Relaxed structures: CuI

Biaxial strain was applied to CuI in the (0001) plane. Positive strain is tensile. The atoms and the rest of the lattice relaxed, so that the only stress is the imposed one.

CuI (P3m1), -2% biaxial strain in the (0001) plane, relaxed in r2SCAN+D3(BJ) (VASP):
{"group": "P3m1", "cell": {"a": 4.015, "c": 21.719}, "sites": [["Cu", "1a", 0, 0, 0.1133], ["Cu", "1a", 0, 0, 0.4469], ["Cu", "1a", 0, 0, 0.7801], ["Cu", "1b", "1/3", "2/3", 0.0531], ["Cu", "1b", "1/3", "2/3", 0.3867], ["Cu", "1c", "2/3", "1/3", 0.7198], ["I", "1a", 0, 0, 0.3278], ["I", "1a", 0, 0, 0.6611], ["I", "1a", 0, 0, 0.9943], ["I", "1b", "1/3", "2/3", 0.1722], ["I", "1b", "1/3", "2/3", 0.5058], ["I", "1c", "2/3", "1/3", 0.839]]}

CuI (P3m1), -2% biaxial strain in the (0001) plane, relaxed in PBE+D3(BJ) (GPAW):
{"group": "P3m1", "cell": {"a": 4.009, "c": 21.562}, "sites": [["Cu", "1a", 0, 0, 0.1131], ["Cu", "1a", 0, 0, 0.4469], ["Cu", "1a", 0, 0, 0.78], ["Cu", "1b", "1/3", "2/3", 0.053], ["Cu", "1b", "1/3", "2/3", 0.3869], ["Cu", "1c", "2/3", "1/3", 0.7199], ["I", "1a", 0, 0, 0.3257], ["I", "1a", 0, 0, 0.6589], ["I", "1a", 0, 0, 0.992], ["I", "1b", "1/3", "2/3", 0.1743], ["I", "1b", "1/3", "2/3", 0.5081], ["I", "1c", "2/3", "1/3", 0.8412]]}

CuI (P3m1), -1% biaxial strain in the (0001) plane, relaxed in r2SCAN+D3(BJ) (VASP):
{"group": "P3m1", "cell": {"a": 4.056, "c": 21.612}, "sites": [["Cu", "1a", 0, 0, 0.1141], ["Cu", "1a", 0, 0, 0.4473], ["Cu", "1a", 0, 0, 0.7807], ["Cu", "1b", "1/3", "2/3", 0.0526], ["Cu", "1b", "1/3", "2/3", 0.3859], ["Cu", "1c", "2/3", "1/3", 0.7193], ["I", "1a", 0, 0, 0.3278], ["I", "1a", 0, 0, 0.6613], ["I", "1a", 0, 0, 0.9947], ["I", "1b", "1/3", "2/3", 0.1721], ["I", "1b", "1/3", "2/3", 0.5054], ["I", "1c", "2/3", "1/3", 0.8388]]}

CuI (P3m1), -1% biaxial strain in the (0001) plane, relaxed in PBE+D3(BJ) (GPAW):
{"group": "P3m1", "cell": {"a": 4.05, "c": 21.448}, "sites": [["Cu", "1a", 0, 0, 0.1137], ["Cu", "1a", 0, 0, 0.4477], ["Cu", "1a", 0, 0, 0.7807], ["Cu", "1b", "1/3", "2/3", 0.0522], ["Cu", "1b", "1/3", "2/3", 0.3863], ["Cu", "1c", "2/3", "1/3", 0.7192], ["I", "1a", 0, 0, 0.326], ["I", "1a", 0, 0, 0.6591], ["I", "1a", 0, 0, 0.9921], ["I", "1b", "1/3", "2/3", 0.174], ["I", "1b", "1/3", "2/3", 0.508], ["I", "1c", "2/3", "1/3", 0.841]]}

CuI (P3m1), +1% biaxial strain in the (0001) plane, relaxed in r2SCAN+D3(BJ) (VASP):
{"group": "P3m1", "cell": {"a": 4.138, "c": 21.405}, "sites": [["Cu", "1a", 0, 0, 0.1146], ["Cu", "1a", 0, 0, 0.4502], ["Cu", "1a", 0, 0, 0.782], ["Cu", "1b", "1/3", "2/3", 0.05], ["Cu", "1b", "1/3", "2/3", 0.3857], ["Cu", "1c", "2/3", "1/3", 0.7173], ["I", "1a", 0, 0, 0.3297], ["I", "1a", 0, 0, 0.6616], ["I", "1a", 0, 0, 0.9943], ["I", "1b", "1/3", "2/3", 0.1707], ["I", "1b", "1/3", "2/3", 0.5061], ["I", "1c", "2/3", "1/3", 0.8379]]}

CuI (P3m1), +1% biaxial strain in the (0001) plane, relaxed in PBE+D3(BJ) (GPAW):
{"group": "P3m1", "cell": {"a": 4.132, "c": 21.227}, "sites": [["Cu", "1a", 0, 0, 0.1151], ["Cu", "1a", 0, 0, 0.4494], ["Cu", "1a", 0, 0, 0.7823], ["Cu", "1b", "1/3", "2/3", 0.0504], ["Cu", "1b", "1/3", "2/3", 0.385], ["Cu", "1c", "2/3", "1/3", 0.7176], ["I", "1a", 0, 0, 0.3268], ["I", "1a", 0, 0, 0.6597], ["I", "1a", 0, 0, 0.9925], ["I", "1b", "1/3", "2/3", 0.1732], ["I", "1b", "1/3", "2/3", 0.5077], ["I", "1c", "2/3", "1/3", 0.8404]]}

CuI (P3m1), +2% biaxial strain in the (0001) plane, relaxed in r2SCAN+D3(BJ) (VASP):
{"group": "P3m1", "cell": {"a": 4.179, "c": 21.294}, "sites": [["Cu", "1a", 0, 0, 0.1163], ["Cu", "1a", 0, 0, 0.4502], ["Cu", "1a", 0, 0, 0.7833], ["Cu", "1b", "1/3", "2/3", 0.0497], ["Cu", "1b", "1/3", "2/3", 0.3837], ["Cu", "1c", "2/3", "1/3", 0.7166], ["I", "1a", 0, 0, 0.3291], ["I", "1a", 0, 0, 0.6622], ["I", "1a", 0, 0, 0.9952], ["I", "1b", "1/3", "2/3", 0.1709], ["I", "1b", "1/3", "2/3", 0.5049], ["I", "1c", "2/3", "1/3", 0.8379]]}

CuI (P3m1), +2% biaxial strain in the (0001) plane, relaxed in PBE+D3(BJ) (GPAW):
{"group": "P3m1", "cell": {"a": 4.172, "c": 21.112}, "sites": [["Cu", "1a", 0, 0, 0.1159], ["Cu", "1a", 0, 0, 0.4504], ["Cu", "1a", 0, 0, 0.7832], ["Cu", "1b", "1/3", "2/3", 0.0494], ["Cu", "1b", "1/3", "2/3", 0.3842], ["Cu", "1c", "2/3", "1/3", 0.7167], ["I", "1a", 0, 0, 0.3271], ["I", "1a", 0, 0, 0.6599], ["I", "1a", 0, 0, 0.9926], ["I", "1b", "1/3", "2/3", 0.1729], ["I", "1b", "1/3", "2/3", 0.5075], ["I", "1c", "2/3", "1/3", 0.8401]]}

CuI (P3m1), +2% biaxial strain in the (0001) plane, other dimensions held, relaxed in r2SCAN+D3(BJ) (VASP):
{"group": "P3m1", "cell": {"a": 4.179, "c": 21.538}, "sites": [["Cu", "1a", 0, 0, 0.1147], ["Cu", "1a", 0, 0, 0.4504], ["Cu", "1a", 0, 0, 0.783], ["Cu", "1b", "1/3", "2/3", 0.0495], ["Cu", "1b", "1/3", "2/3", 0.3853], ["Cu", "1c", "2/3", "1/3", 0.7169], ["I", "1a", 0, 0, 0.3305], ["I", "1a", 0, 0, 0.663], ["I", "1a", 0, 0, 0.9951], ["I", "1b", "1/3", "2/3", 0.1695], ["I", "1b", "1/3", "2/3", 0.505], ["I", "1c", "2/3", "1/3", 0.837]]}

CuI (P3m1), +2% biaxial strain in the (0001) plane, other dimensions held, relaxed in PBE+D3(BJ) (GPAW):
{"group": "P3m1", "cell": {"a": 4.172, "c": 21.339}, "sites": [["Cu", "1a", 0, 0, 0.1155], ["Cu", "1a", 0, 0, 0.4499], ["Cu", "1a", 0, 0, 0.7827], ["Cu", "1b", "1/3", "2/3", 0.05], ["Cu", "1b", "1/3", "2/3", 0.3846], ["Cu", "1c", "2/3", "1/3", 0.7172], ["I", "1a", 0, 0, 0.3278], ["I", "1a", 0, 0, 0.6606], ["I", "1a", 0, 0, 0.9934], ["I", "1b", "1/3", "2/3", 0.1722], ["I", "1b", "1/3", "2/3", 0.5067], ["I", "1c", "2/3", "1/3", 0.8394]]}
